Relaxed structures: Re3Fe3Pt2

In Re3Fe3Pt2, every Pt atom was replaced by Ni, Pd or Ir. Each began in the structure of Re3Fe3Pt2, and the atoms and the lattice relaxed within its symmetry.

Re3Fe3Ni2 (Amm2), held on the lattice of Re3Fe3Pt2, spin-polarized, relaxed in PBEsol (VASP):
{"group": "Amm2", "cell": {"a": 4.226, "b": 5.401, "c": 9.244}, "sites": [["Fe", "2b", 0.5, 0, 0.8388], ["Fe", "4d", 0, 0.2384, 0.9163], ["Ni", "2a", 0, 0, 0.6692], ["Ni", "2b", 0.5, 0, 0.3367], ["Re", "2a", 0, 0, 0.1683], ["Re", "4e", 0.5, 0.25, 0.0773]]}
